Relaxed structures: Ca3SnO

A uniaxial stress strained Ca3SnO along [111]. Positive strain is tensile. The atoms and the rest of the lattice relaxed, so that the only stress is the imposed one.

Ca3SnO (Pm-3m), relaxed in GAM (VASP):
{"group": "Pm-3m", "cell": {"a": 4.904}, "sites": [["Ca", "3c", 0, 0.5, 0.5], ["O", "1b", 0.5, 0.5, 0.5], ["Sn", "1a", 0, 0, 0]]}

Ca3SnO (Pm-3m), relaxed in AM05+SOC (VASP):
{"group": "Pm-3m", "cell": {"a": 4.791}, "sites": [["Ca", "3c", 0, 0.5, 0.5], ["O", "1b", 0.5, 0.5, 0.5], ["Sn", "1a", 0, 0, 0]]}

Ca3SnO (Pm-3m), relaxed in r2SCAN+SOC (VASP):
{"group": "Pm-3m", "cell": {"a": 4.828}, "sites": [["Ca", "3c", 0, 0.5, 0.5], ["O", "1b", 0.5, 0.5, 0.5], ["Sn", "1a", 0, 0, 0]]}

Ca3SnO (Pm-3m), relaxed in r2SCAN0 (VASP):
{"group": "Pm-3m", "cell": {"a": 4.816}, "sites": [["Ca", "3c", 0, 0.5, 0.5], ["O", "1b", 0.5, 0.5, 0.5], ["Sn", "1a", 0, 0, 0]]}

Ca3SnO (Pm-3m), relaxed in rev-vdW-DF2 (CP2K):
{"group": "Pm-3m", "cell": {"a": 4.819}, "sites": [["Ca", "3c", 0, 0.5, 0.5], ["O", "1b", 0.5, 0.5, 0.5], ["Sn", "1a", 0, 0, 0]]}

Ca3SnO (Pm-3m), -1.5% uniaxial strain along [111], relaxed in PBEsol (GPAW):
{"group": "R-3m", "cell": {"a": 6.78, "c": 8.159}, "sites": [["Ca", "9e", 0, 0.5, 0], ["O", "3b", 0, 0, 0.5], ["Sn", "3a", 0, 0, 0]]}

Ca3SnO (Pm-3m), -1.5% uniaxial strain along [111], relaxed in GAM (VASP):
{"group": "R-3m", "cell": {"a": 6.948, "c": 8.365}, "sites": [["Ca", "9e", 0, 0.5, 0], ["O", "3b", 0, 0, 0.5], ["Sn", "3a", 0, 0, 0]]}

Ca3SnO (Pm-3m), -1.5% uniaxial strain along [111], relaxed in r2SCAN+SOC (VASP):
{"group": "R-3m", "cell": {"a": 6.844, "c": 8.237}, "sites": [["Ca", "9e", 0, 0.5, 0], ["O", "3b", 0, 0, 0.5], ["Sn", "3a", 0, 0, 0]]}

Ca3SnO (Pm-3m), -1.5% uniaxial strain along [111], relaxed in r2SCAN0 (VASP):
{"group": "R-3m", "cell": {"a": 6.83, "c": 8.216}, "sites": [["Ca", "9e", 0, 0.5, 0], ["O", "3b", 0, 0, 0.5], ["Sn", "3a", 0, 0, 0]]}

Ca3SnO (Pm-3m), -1.5% uniaxial strain along [111], relaxed in rev-vdW-DF2 (CP2K):
{"group": "R-3m", "cell": {"a": 6.832, "c": 8.222}, "sites": [["Ca", "9e", 0, 0.5, 0], ["O", "3b", 0, 0, 0.5], ["Sn", "3a", 0, 0, 0]]}

Ca3SnO (Pm-3m), -3% uniaxial strain along [111], relaxed in r2SCAN (our DFT code):
{"group": "R-3m", "cell": {"a": 6.846, "c": 8.094}, "sites": [["Ca", "9e", 0, 0.5, 0], ["O", "3b", 0, 0, 0.5], ["Sn", "3a", 0, 0, 0]]}

Ca3SnO (Pm-3m), -3% uniaxial strain along [111], relaxed in PBEsol (GPAW):
{"group": "R-3m", "cell": {"a": 6.798, "c": 8.035}, "sites": [["Ca", "9e", 0, 0.5, 0], ["O", "3b", 0, 0, 0.5], ["Sn", "3a", 0, 0, 0]]}

Ca3SnO (Pm-3m), -3% uniaxial strain along [111], relaxed in GAM (VASP):
{"group": "R-3m", "cell": {"a": 6.961, "c": 8.238}, "sites": [["Ca", "9e", 0, 0.5, 0], ["O", "3b", 0, 0, 0.5], ["Sn", "3a", 0, 0, 0]]}

Ca3SnO (Pm-3m), -3% uniaxial strain along [111], relaxed in r2SCAN+SOC (VASP):
{"group": "R-3m", "cell": {"a": 6.863, "c": 8.112}, "sites": [["Ca", "9e", 0, 0.5, 0], ["O", "3b", 0, 0, 0.5], ["Sn", "3a", 0, 0, 0]]}

Ca3SnO (Pm-3m), -3% uniaxial strain along [111], relaxed in r2SCAN0 (VASP):
{"group": "R-3m", "cell": {"a": 6.844, "c": 8.091}, "sites": [["Ca", "9e", 0, 0.5, 0], ["O", "3b", 0, 0, 0.5], ["Sn", "3a", 0, 0, 0]]}

Ca3SnO (Pm-3m), -3% uniaxial strain along [111], relaxed in HSE06 (our DFT code):
{"group": "R-3m", "cell": {"a": 6.857, "c": 8.108}, "sites": [["Ca", "9e", 0, 0.5, 0], ["O", "3b", 0, 0, 0.5], ["Sn", "3a", 0, 0, 0]]}

Ca3SnO (Pm-3m), -3% uniaxial strain along [111], relaxed in rev-vdW-DF2 (CP2K):
{"group": "R-3m", "cell": {"a": 6.849, "c": 8.097}, "sites": [["Ca", "9e", 0, 0.5, 0], ["O", "3b", 0, 0, 0.5], ["Sn", "3a", 0, 0, 0]]}

Ca3SnO (Pm-3m), -4.5% uniaxial strain along [111], relaxed in r2SCAN (our DFT code):
{"group": "R-3m", "cell": {"a": 6.864, "c": 7.969}, "sites": [["Ca", "9e", 0, 0.5, 0], ["O", "3b", 0, 0, 0.5], ["Sn", "3a", 0, 0, 0]]}

Ca3SnO (Pm-3m), -4.5% uniaxial strain along [111], relaxed in PBEsol (GPAW):
{"group": "R-3m", "cell": {"a": 6.817, "c": 7.91}, "sites": [["Ca", "9e", 0, 0.5, 0], ["O", "3b", 0, 0, 0.5], ["Sn", "3a", 0, 0, 0]]}

Ca3SnO (Pm-3m), -4.5% uniaxial strain along [111], relaxed in GAM (VASP):
{"group": "R-3m", "cell": {"a": 6.977, "c": 8.11}, "sites": [["Ca", "9e", 0, 0.5, 0], ["O", "3b", 0, 0, 0.5], ["Sn", "3a", 0, 0, 0]]}

Ca3SnO (Pm-3m), -4.5% uniaxial strain along [111], relaxed in AM05+SOC (VASP):
{"group": "R-3m", "cell": {"a": 6.828, "c": 7.925}, "sites": [["Ca", "9e", 0, 0.5, 0], ["O", "3b", 0, 0, 0.5], ["Sn", "3a", 0, 0, 0]]}

Ca3SnO (Pm-3m), -4.5% uniaxial strain along [111], relaxed in r2SCAN+SOC (VASP):
{"group": "R-3m", "cell": {"a": 6.883, "c": 7.986}, "sites": [["Ca", "9e", 0, 0.5, 0], ["O", "3b", 0, 0, 0.5], ["Sn", "3a", 0, 0, 0]]}

Ca3SnO (Pm-3m), -4.5% uniaxial strain along [111], relaxed in r2SCAN0 (VASP):
{"group": "R-3m", "cell": {"a": 6.865, "c": 7.966}, "sites": [["Ca", "9e", 0, 0.5, 0], ["O", "3b", 0, 0, 0.5], ["Sn", "3a", 0, 0, 0]]}

Ca3SnO (Pm-3m), -4.5% uniaxial strain along [111], relaxed in HSE06 (our DFT code):
{"group": "R-3m", "cell": {"a": 6.875, "c": 7.983}, "sites": [["Ca", "9e", 0, 0.5, 0], ["O", "3b", 0, 0, 0.5], ["Sn", "3a", 0, 0, 0]]}

Ca3SnO (Pm-3m), -4.5% uniaxial strain along [111], relaxed in rev-vdW-DF2 (CP2K):
{"group": "R-3m", "cell": {"a": 6.869, "c": 7.972}, "sites": [["Ca", "9e", 0, 0.5, 0], ["O", "3b", 0, 0, 0.5], ["Sn", "3a", 0, 0, 0]]}

Ca3SnO (Pm-3m), -4.5% uniaxial strain along [111], other dimensions held, relaxed in r2SCAN (our DFT code):
{"group": "R-3m", "cell": {"a": 6.813, "c": 7.969}, "sites": [["Ca", "9e", 0, 0.5, 0], ["O", "3b", 0, 0, 0.5], ["Sn", "3a", 0, 0, 0]]}

Ca3SnO (Pm-3m), -4.5% uniaxial strain along [111], other dimensions held, relaxed in PBEsol (GPAW):
{"group": "R-3m", "cell": {"a": 6.763, "c": 7.91}, "sites": [["Ca", "9e", 0, 0.5, 0], ["O", "3b", 0, 0, 0.5], ["Sn", "3a", 0, 0, 0]]}

Ca3SnO (Pm-3m), -4.5% uniaxial strain along [111], other dimensions held, relaxed in GAM (VASP):
{"group": "R-3m", "cell": {"a": 6.934, "c": 8.11}, "sites": [["Ca", "9e", 0, 0.5, 0], ["O", "3b", 0, 0, 0.5], ["Sn", "3a", 0, 0, 0]]}

Ca3SnO (Pm-3m), -4.5% uniaxial strain along [111], other dimensions held, relaxed in r2SCAN+SOC (VASP):
{"group": "R-3m", "cell": {"a": 6.828, "c": 7.986}, "sites": [["Ca", "9e", 0, 0.5, 0], ["O", "3b", 0, 0, 0.5], ["Sn", "3a", 0, 0, 0]]}

Ca3SnO (Pm-3m), -4.5% uniaxial strain along [111], other dimensions held, relaxed in r2SCAN0 (VASP):
{"group": "R-3m", "cell": {"a": 6.811, "c": 7.966}, "sites": [["Ca", "9e", 0, 0.5, 0], ["O", "3b", 0, 0, 0.5], ["Sn", "3a", 0, 0, 0]]}

Ca3SnO (Pm-3m), -4.5% uniaxial strain along [111], other dimensions held, relaxed in HSE06 (our DFT code):
{"group": "R-3m", "cell": {"a": 6.825, "c": 7.983}, "sites": [["Ca", "9e", 0, 0.5, 0], ["O", "3b", 0, 0, 0.5], ["Sn", "3a", 0, 0, 0]]}

Ca3SnO (Pm-3m), -4.5% uniaxial strain along [111], other dimensions held, relaxed in rev-vdW-DF2 (CP2K):
{"group": "R-3m", "cell": {"a": 6.816, "c": 7.972}, "sites": [["Ca", "9e", 0, 0.5, 0], ["O", "3b", 0, 0, 0.5], ["Sn", "3a", 0, 0, 0]]}
